Relaxed structures: Cr2MoVN4

The amount of Al in Cr2MoVN4 was varied, by putting it in place of one Cr atom in cells of 32 and 16 atoms. In each cell the atoms and the lattice relaxed.

Al substituting for Cr in Cr2MoVN4 (P-6m2), 12.5% Al, spin-polarized, relaxed in r2SCAN (doubtful):
{"group": "P3m1", "cell": {"a": 5.686, "c": 10.427}, "sites": [["Al", "1a", 0, 0, 0.2406], ["Cr", "1a", 0, 0, 0.7552], ["Cr", "3d", 0.5001, 0.0002, 0.2427], ["Cr", "3d", 0.5003, 0.0006, 0.7574], ["Mo", "1a", 0, 0, 0.4993], ["Mo", "3d", 0.5001, 0.0003, 0.4989], ["N", "1b", "1/3", "2/3", 0.3681], ["N", "1b", "1/3", "2/3", 0.6301], ["N", "1c", "2/3", "1/3", 0.1255], ["N", "1c", "2/3", "1/3", 0.8765], ["N", "3d", 0.1645, 0.329, 0.1277], ["N", "3d", 0.1676, 0.3351, 0.8764], ["N", "3d", 0.3265, 0.1633, 0.366], ["N", "3d", 0.3348, 0.1674, 0.6318], ["V", "1a", 0, 0, 0.9994], ["V", "3d", 0.001, 0.5005, 0.0009]]}

Al substituting for Cr in Cr2MoVN4 (P-6m2), 12.5% Al, spin-polarized, relaxed in PBEsol:
{"group": "P3m1", "cell": {"a": 5.505, "c": 10.451}, "sites": [["Al", "1a", 0, 0, 0.2402], ["Cr", "1a", 0, 0, 0.7549], ["Cr", "3d", 0.5005, 0.001, 0.7566], ["Cr", "3d", 0.5112, 0.0224, 0.2445], ["Mo", "1a", 0, 0, 0.4992], ["Mo", "3d", 0.5004, 0.0007, 0.5004], ["N", "1b", "1/3", "2/3", 0.364], ["N", "1b", "1/3", "2/3", 0.6328], ["N", "1c", "2/3", "1/3", 0.12], ["N", "1c", "2/3", "1/3", 0.8765], ["N", "3d", 0.1667, 0.3333, 0.1258], ["N", "3d", 0.1669, 0.3337, 0.8776], ["N", "3d", 0.3298, 0.1649, 0.3658], ["N", "3d", 0.3336, 0.1668, 0.6338], ["V", "1a", 0, 0, 0.9989], ["V", "3d", 0.0036, 0.5018, 0.0001]]}

Al substituting for Cr in Cr2MoVN4 (P-6m2), 12.5% Al, spin-polarized, relaxed in r2SCAN+rVV10 (doubtful):
{"group": "P3m1", "cell": {"a": 5.686, "c": 10.392}, "sites": [["Al", "1a", 0, 0, 0.2411], ["Cr", "1a", 0, 0, 0.7565], ["Cr", "3d", 0.5001, 0.0001, 0.2431], ["Cr", "3d", 0.5004, 0.0008, 0.7577], ["Mo", "1a", 0, 0, 0.5006], ["Mo", "3d", 0.0004, 0.5002, 0.4995], ["N", "1b", "1/3", "2/3", 0.3676], ["N", "1b", "1/3", "2/3", 0.6306], ["N", "1c", "2/3", "1/3", 0.1257], ["N", "1c", "2/3", "1/3", 0.8762], ["N", "3d", 0.1647, 0.3295, 0.1271], ["N", "3d", 0.1671, 0.3342, 0.8755], ["N", "3d", 0.3269, 0.1635, 0.3652], ["N", "3d", 0.3348, 0.1674, 0.6324], ["V", "1a", 0, 0, 0.9989], ["V", "3d", 0.0009, 0.5004, 0.0004]]}

Al substituting for Cr in Cr2MoVN4 (P-6m2), 25% Al, relaxed in r2SCAN:
16
Lattice="2.7831 0 0 -1.3916 2.4102 0 0 0 20.8305" pbc="T T T"
V 0 0 0.008
N 0 1.607 1.384
Al 0 0 2.509
N 1.392 0.803 3.741
Mo 0 0 5.182
N 1.392 0.803 6.566
Cr 0 0 7.847
N 0 1.607 9.116
V 0 0 10.402
N 0 1.607 11.697
Cr 0 0 12.954
N 1.392 0.803 14.245
Mo 0 0 15.634
N 1.392 0.803 17.036
Cr 0 0 18.312
N 0 1.607 19.596

Al substituting for Cr in Cr2MoVN4 (P-6m2), 25% Al, relaxed in PBEsol:
16
Lattice="2.7634 0 0 -1.3817 2.3932 0 0 0 20.7806" pbc="T T T"
V 0 0 0.007
N 0 1.595 1.36
Al 0 0 2.505
N 1.382 0.798 3.74
Mo 0 0 5.175
N 1.382 0.798 6.556
Cr 0 0 7.833
N 0 1.595 9.099
V 0 0 10.38
N 0 1.595 11.67
Cr 0 0 12.925
N 1.382 0.798 14.208
Mo 0 0 15.596
N 1.382 0.798 16.994
Cr 0 0 18.265
N 0 1.595 19.542

Al substituting for Cr in Cr2MoVN4 (P-6m2), 25% Al, relaxed in r2SCAN+rVV10:
16
Lattice="2.777 0 0 -1.3885 2.4049 0 0 0 20.8099" pbc="T T T"
V 0 0 0.009
N 0 1.603 1.381
Al 0 0 2.508
N 1.388 0.802 3.735
Mo 0 0 5.177
N 1.388 0.802 6.562
Cr 0 0 7.84
N 0 1.603 9.107
V 0 0 10.392
N 0 1.603 11.685
Cr 0 0 12.942
N 1.388 0.802 14.229
Mo 0 0 15.618
N 1.388 0.802 17.02
Cr 0 0 18.294
N 0 1.603 19.575

Al substituting for Cr in Cr2MoVN4 (P-6m2), 25% Al, relaxed in HSE06:
16
Lattice="2.7637 0 0 -1.3819 2.3934 0 0 0 20.7737" pbc="T T T"
V 0 0 0.014
N 0 1.596 1.384
Al 0 0 2.499
N 1.382 0.798 3.749
Mo 0 0 5.162
N 1.382 0.798 6.519
Cr 0 0 7.826
N 0 1.596 9.104
V 0 0 10.373
N 0 1.596 11.645
Cr 0 0 12.914
N 1.382 0.798 14.23
Mo 0 0 15.59
N 1.382 0.798 16.956
Cr 0 0 18.266
N 0 1.596 19.573
